Relaxed structures: CdZnGe2O6

In CdZnGe2O6, every Ge atom was replaced by Si or Sn. Each began in the structure of CdZnGe2O6, and the atoms and the lattice relaxed within its symmetry.

CdZnGe2O6 (R3), relaxed in r2SCAN (VASP):
{"group": "R3", "cell": {"a": 5.062, "c": 14.427}, "sites": [["Cd", "3a", 0, 0, 0.631], ["Ge", "3a", 0, 0, 0.1578], ["Ge", "3a", 0, 0, 0.8414], ["O", "9b", 0.0112, 0.3669, 0.4265], ["O", "9b", 0.0715, 0.7251, 0.9071], ["Zn", "3a", 0, 0, 0.3689]]}

CdZnGe2O6 (R3), relaxed in PBE (CP2K):
{"group": "R3", "cell": {"a": 5.155, "c": 14.808}, "sites": [["Cd", "3a", 0, 0, 0.6312], ["Ge", "3a", 0, 0, 0.1584], ["Ge", "3a", 0, 0, 0.8414], ["O", "9b", 0.0115, 0.37, 0.4252], ["O", "9b", 0.0668, 0.7209, 0.9049], ["Zn", "3a", 0, 0, 0.3788]]}

CdZnSi2O6 (R3), relaxed in r2SCAN (VASP):
{"group": "R3", "cell": {"a": 4.831, "c": 14.557}, "sites": [["Cd", "3a", 0, 0, 0.6333], ["O", "9b", 0.0058, 0.375, 0.4302], ["O", "9b", 0.071, 0.7305, 0.9001], ["Si", "3a", 0, 0, 0.1619], ["Si", "3a", 0, 0, 0.8382], ["Zn", "3a", 0, 0, 0.3755]]}

CdZnSi2O6 (R3), relaxed in PBE (CP2K):
{"group": "R3", "cell": {"a": 4.885, "c": 15.541}, "sites": [["Cd", "3a", 0, 0, 0.6352], ["O", "9b", 0.0055, 0.387, 0.4289], ["O", "9b", 0.0542, 0.7169, 0.8914], ["Si", "3a", 0, 0, 0.1628], ["Si", "3a", 0, 0, 0.8351], ["Zn", "3a", 0, 0, 0.406]]}

CdZnSn2O6 (R3), relaxed in r2SCAN (VASP):
{"group": "R3", "cell": {"a": 5.412, "c": 14.467}, "sites": [["Cd", "3a", 0, 0, 0.3696], ["O", "9b", 0.0237, 0.3556, 0.9111], ["O", "9b", 0.0246, 0.627, 0.4194], ["Sn", "3a", 0, 0, 0.1534], ["Sn", "3a", 0, 0, 0.8493], ["Zn", "3a", 0, 0, 0.6362]]}

CdZnSn2O6 (R3), held on the lattice of CdZnGe2O6, relaxed in r2SCAN (VASP):
{"group": "R3", "cell": {"a": 5.061, "c": 14.428}, "sites": [["Cd", "3a", 0, 0, 0.6345], ["O", "9b", 0.0244, 0.3506, 0.4214], ["O", "9b", 0.0681, 0.71, 0.9167], ["Sn", "3a", 0, 0, 0.1497], ["Sn", "3a", 0, 0, 0.8456], ["Zn", "3a", 0, 0, 0.3559]]}

CdZnSn2O6 (R3), held on the lattice of CdZnGe2O6, relaxed in PBEsol (Quantum ESPRESSO):
{"group": "R3", "cell": {"a": 5.066, "c": 14.364}, "sites": [["Cd", "3a", 0, 0, 0.6332], ["O", "9b", 0.0255, 0.3519, 0.4208], ["O", "9b", 0.0685, 0.7094, 0.9175], ["Sn", "3a", 0, 0, 0.1492], ["Sn", "3a", 0, 0, 0.8461], ["Zn", "3a", 0, 0, 0.3567]]}

CdZnSn2O6 (R3), held on the lattice of CdZnGe2O6, relaxed in PBE (CP2K):
{"group": "R3", "cell": {"a": 5.155, "c": 14.81}, "sites": [["Cd", "3a", 0, 0, 0.3643], ["O", "9b", 0.0057, 0.3134, 0.2454], ["O", "9b", 0.027, 0.6274, 0.4175], ["Sn", "3a", 0, 0, 0.1523], ["Sn", "3a", 0, 0, 0.8515], ["Zn", "3a", 0, 0, 0.6433]]}
